Relaxed structures: GaAl2As3

One point defect at a time was put into GaAl2As3: Ga vacancy; As vacancy (next to 3 Al and 1 Ga). The perfect cell has 72 atoms. Its lattice was held, and the atoms relaxed.

GaAl2As3 (Cmc21), relaxed in r2SCAN:
{"group": "Cmc2_1", "cell": {"a": 12.008, "b": 6.93, "c": 6.59}, "sites": [["Al", "8b", 0.1668, 0.1665, 0.9941], ["As", "4a", 0, 0.3331, 0.8689], ["As", "8b", 0.1666, 0.1669, 0.3681], ["Ga", "4a", 0, 0.3338, 0.4947]]}

GaAl2As3 (Cmc21), relaxed in PBEsol:
{"group": "Cmc2_1", "cell": {"a": 11.998, "b": 6.924, "c": 6.58}, "sites": [["Al", "8b", 0.1667, 0.1665, 0.506], ["As", "4a", 0, 0.3334, 0.6314], ["As", "8b", 0.1663, 0.1672, 0.1317], ["Ga", "4a", 0, 0.334, 0.0052]]}

A neutral Ga vacancy in GaAl2As3 (Cmc21), 72-atom cell, spin-polarized, relaxed in r2SCAN:
71
Lattice="-12.0076 0 0 0 0 -13.1806 6.0038 -10.3952 -6.5903" pbc="T T T"
As -3.997 -9.231 -17.339
As 0 -9.222 -17.342
As 3.997 -9.231 -17.339
Ga -6.004 -8.076 -16.512
Al -2 -8.085 -16.441
Al 2 -8.085 -16.441
As -6.004 -8.084 -14.052
As -8.013 -4.633 -14.051
As -3.994 -4.633 -14.051
As -1.889 -8.171 -13.996
As 1.889 -8.171 -13.996
As 0 -4.636 -14.045
Al -3.957 -9.23 -13.23
Al 3.957 -9.23 -13.23
Ga -6.004 -5.779 -13.223
Al -1.991 -5.846 -13.239
Al 1.991 -5.846 -13.239
Al -8.012 -2.314 -13.227
Al -3.995 -2.314 -13.227
Ga 0 -2.327 -13.218
As -4.013 -9.239 -10.764
As 4.013 -9.239 -10.764
As -6.004 -5.77 -10.755
As -2.005 -5.763 -10.768
As 2.005 -5.763 -10.768
As -8.001 -2.297 -10.759
As -4.006 -2.297 -10.759
As 0 -2.312 -10.754
As 0 -9.234 -10.737
Al -2.015 -8.074 -9.95
Al 2.015 -8.074 -9.95
Ga -6.004 -8.077 -9.921
Al -8.004 -4.611 -9.929
Al -4.004 -4.611 -9.929
Ga 0 -4.624 -9.925
Al -10.009 -1.15 -9.927
Al -1.998 -1.15 -9.927
Ga -6.004 -1.132 -9.91
As -6.004 -8.079 -7.453
As -1.999 -8.084 -7.471
As 1.999 -8.084 -7.471
As -8 -4.602 -7.462
As -4.008 -4.602 -7.462
As 0 -4.622 -7.457
As -10.018 -1.15 -7.463
As -6.004 -1.118 -7.46
As -1.989 -1.15 -7.463
Al -4 -9.238 -6.626
Ga 0 -9.236 -6.619
Al 4 -9.238 -6.626
Ga -6.004 -5.765 -6.627
Al -2.002 -5.771 -6.626
Al 2.002 -5.771 -6.626
Al -8.005 -2.274 -6.629
Al -4.002 -2.274 -6.629
Ga 0 -2.315 -6.625
As -6.004 -5.769 -4.164
As -1.997 -5.785 -4.159
As 1.997 -5.785 -4.159
As -8.01 -2.311 -4.167
As -3.998 -2.311 -4.167
As 0 -2.31 -4.161
Ga -6.004 -1.154 -3.355
Al -8.009 -4.624 -3.334
Al -3.998 -4.624 -3.334
Ga 0 -4.618 -3.326
Al -10.007 -1.149 -3.334
Al -2 -1.149 -3.334
As -10.013 -1.154 -0.87
As -6.004 -1.151 -0.873
As -1.995 -1.154 -0.87

A neutral Ga vacancy in GaAl2As3 (Cmc21), 72-atom cell, spin-polarized, relaxed in PBEsol (doubtful):
71
Lattice="-11.9985 0 0 0 0 -13.1605 5.9992 -10.3864 -6.5802" pbc="T T T"
As -3.992 -9.225 -17.31
As 0 -9.228 -17.311
As 3.992 -9.225 -17.31
Ga -5.999 -8.074 -16.487
Al -1.997 -8.086 -16.406
Al 1.997 -8.086 -16.406
As -1.813 -8.226 -13.955
As 1.813 -8.226 -13.955
As -5.999 -8.083 -14.027
As -8.012 -4.644 -14.02
As -3.987 -4.644 -14.02
As 0 -4.641 -14.022
Al -3.941 -9.223 -13.21
Al 3.941 -9.223 -13.21
Al -1.98 -5.87 -13.216
Al 1.98 -5.87 -13.216
Ga -5.999 -5.781 -13.201
Al -8.001 -2.312 -13.197
Al -3.997 -2.312 -13.197
Ga 0 -2.328 -13.197
As 0 -9.247 -11.032
As -3.993 -9.223 -10.74
As 3.993 -9.223 -10.74
As -5.999 -5.773 -10.736
As -1.998 -5.789 -10.743
As 1.998 -5.789 -10.743
As -7.98 -2.295 -10.722
As -4.019 -2.295 -10.722
As 0 -2.321 -10.737
Al -1.916 -8.132 -9.955
Al 1.916 -8.132 -9.955
Ga -5.999 -8.077 -9.907
Al -8.001 -4.619 -9.908
Al -3.998 -4.619 -9.908
Ga 0 -4.635 -9.92
Al -9.999 -1.156 -9.908
Al -1.999 -1.156 -9.908
Ga -5.999 -1.13 -9.812
As -1.989 -8.079 -7.471
As 1.989 -8.079 -7.471
As 0 -4.617 -7.451
As -5.999 -8.069 -7.442
As -7.983 -4.57 -7.439
As -4.015 -4.57 -7.439
As -10.004 -1.155 -7.443
As -1.994 -1.155 -7.443
As -5.999 -0.857 -7.371
Al -3.989 -9.231 -6.624
Ga 0 -9.225 -6.601
Al 3.989 -9.231 -6.624
Ga -5.999 -5.756 -6.62
Al -2.006 -5.763 -6.62
Al 2.006 -5.763 -6.62
Ga 0 -2.317 -6.61
Al -7.938 -2.22 -6.627
Al -4.061 -2.22 -6.627
As -5.999 -5.77 -4.158
As -7.975 -2.292 -4.157
As -4.024 -2.292 -4.157
As 0 -2.313 -4.152
As -1.997 -5.783 -4.146
As 1.997 -5.783 -4.146
Al -7.996 -4.609 -3.33
Al -4.002 -4.609 -3.33
Ga 0 -4.619 -3.321
Al -9.987 -1.15 -3.341
Al -2.011 -1.15 -3.341
Ga -5.999 -1.045 -3.345
As -10.005 -1.162 -0.869
As -1.993 -1.162 -0.869
As -5.999 -1.143 -0.871

A neutral As vacancy (next to 3 Al and 1 Ga) in GaAl2As3 (Cmc21), 72-atom cell, relaxed in r2SCAN:
71
Lattice="-12.0076 0 0 0 0 -13.1806 6.0038 -10.3952 -6.5903" pbc="T T T"
As 0.001 -9.262 -17.321
As 3.974 -9.249 -17.33
Ga -5.792 -8.399 -16.567
Al -2.181 -8.394 -16.525
Al 1.994 -8.072 -16.495
As -5.992 -8.097 -14.054
As -4.009 -4.636 -14.055
As -2.026 -8.103 -14.049
As 1.994 -8.072 -14.035
As -8 -4.61 -14.041
As -0.008 -4.606 -14.031
Ga -0.01 -9.246 -13.228
Al 4.009 -9.233 -13.229
Ga -6.007 -5.794 -13.219
Al -2.005 -5.782 -13.226
Al 2 -5.76 -13.21
Al -7.97 -2.307 -13.174
Al -3.998 -2.334 -13.222
Ga -0.037 -2.301 -13.159
Al -4.017 -9.217 -13.139
As 0.007 -9.251 -10.755
As 3.985 -9.247 -10.756
As -1.957 -5.729 -10.752
As -3.988 -2.345 -10.76
As -4.007 -9.226 -10.678
As -6.029 -5.742 -10.743
As 2.003 -5.743 -10.744
As -8.075 -2.186 -10.721
As 0.12 -2.13 -10.71
Al -9.933 -0.592 -9.954
Ga -6.048 -8.058 -9.922
Al -1.965 -8.054 -9.931
Al 1.994 -8.068 -9.922
Al -3.996 -4.641 -9.923
Al -8.031 -4.539 -9.917
Ga 0.048 -4.505 -9.914
Ga -5.982 -1.179 -9.941
Al -2.003 -1.157 -9.939
As 1.995 -8.071 -7.456
As -4.005 -4.626 -7.455
As -5.991 -1.158 -7.465
As -10.006 -1.08 -7.487
As -2.013 -1.149 -7.467
As -6.069 -8.051 -7.428
As -1.94 -8.059 -7.442
As -8.006 -4.603 -7.447
As -0.005 -4.599 -7.443
Al -4.005 -9.235 -7.093
Al -8.015 -2.276 -6.652
Ga 0.006 -2.275 -6.651
Ga 0.038 -9.278 -6.594
Al 3.959 -9.269 -6.596
Al -2.012 -5.75 -6.581
Al 1.997 -5.758 -6.617
Ga -6.001 -5.737 -6.564
Al -4 -2.313 -6.624
As 1.991 -5.773 -4.153
As -4.001 -2.357 -4.161
As -7.995 -2.342 -4.176
As -0.016 -2.346 -4.172
As -2.054 -5.957 -4.126
As -5.983 -5.931 -4.118
Al -7.974 -4.674 -3.331
Al -4.016 -4.69 -3.344
Ga -0.051 -4.683 -3.325
Al -10.007 -1.196 -3.347
Ga -5.999 -1.174 -3.342
Al -2.008 -1.172 -3.344
As -10.007 -1.214 -0.86
As -5.992 -1.166 -0.874
As -2.01 -1.161 -0.88

A neutral As vacancy (next to 3 Al and 1 Ga) in GaAl2As3 (Cmc21), 72-atom cell, relaxed in PBEsol:
71
Lattice="-11.9985 0 0 0 0 -13.1605 5.9992 -10.3864 -6.5802" pbc="T T T"
As 0.019 -9.256 -17.319
As 3.958 -9.25 -17.309
Ga -5.799 -8.437 -16.553
Al -2.142 -8.284 -16.643
Al 1.993 -8.053 -16.461
As -5.99 -8.092 -14.055
As -2.043 -8.108 -14.124
As 1.989 -8.071 -14.003
As -7.983 -4.61 -14.021
As -4.012 -4.633 -14.027
As -0.005 -4.603 -14.023
Ga -0.036 -9.23 -13.23
Al 4.011 -9.226 -13.199
Ga -6.002 -5.8 -13.19
Al -2.006 -5.797 -13.236
Al 2.003 -5.752 -13.2
Al -7.979 -2.303 -13.164
Al -4.003 -2.321 -13.213
Ga -0.027 -2.301 -13.168
Al -4.014 -9.209 -13.145
As -0.005 -9.234 -10.753
As -3.99 -9.214 -10.687
As 4.01 -9.23 -10.722
As -6.035 -5.766 -10.712
As -1.962 -5.746 -10.75
As 2.001 -5.736 -10.735
As -4.03 -2.345 -10.749
As -8.106 -2.168 -10.707
As 0.048 -2.177 -10.718
Al -10.052 -0.659 -10.022
Al -1.979 -8.059 -9.885
Al 1.998 -8.064 -9.926
Al -4.003 -4.646 -9.921
Al -8.028 -4.53 -9.9
Ga 0.034 -4.533 -9.91
Ga -6.013 -1.171 -9.92
Al -2.046 -1.165 -9.922
Ga -5.995 -8.079 -9.843
As 2.016 -8.064 -7.461
As -4.006 -4.631 -7.454
As -5.992 -1.155 -7.453
As -10.002 -1.072 -7.53
As -1.953 -8.067 -7.396
As -7.983 -4.605 -7.432
As 0.009 -4.582 -7.445
As -2.014 -1.151 -7.45
As -5.962 -8.096 -7.341
Al -8.019 -2.272 -6.65
Ga 0.017 -2.26 -6.651
Ga 0.053 -9.251 -6.61
Al 3.988 -9.252 -6.6
Ga -5.989 -5.767 -6.558
Al 2.004 -5.755 -6.622
Al -1.993 -5.738 -6.601
Al -4.001 -2.322 -6.619
Al -3.923 -9.231 -6.522
As 1.998 -5.762 -4.155
As -4.012 -2.351 -4.157
As -8.002 -2.338 -4.165
As 0.008 -2.315 -4.168
As -5.963 -5.966 -4.111
As -2.026 -5.868 -4.144
Al -7.949 -4.681 -3.332
Al -4.024 -4.679 -3.336
Ga -0.019 -4.641 -3.328
Al -9.99 -1.153 -3.296
Ga -6.005 -1.163 -3.35
Al -2.01 -1.171 -3.348
As -5.996 -1.155 -0.885
As -2.005 -1.161 -0.885
As -9.999 -1.148 -0.8
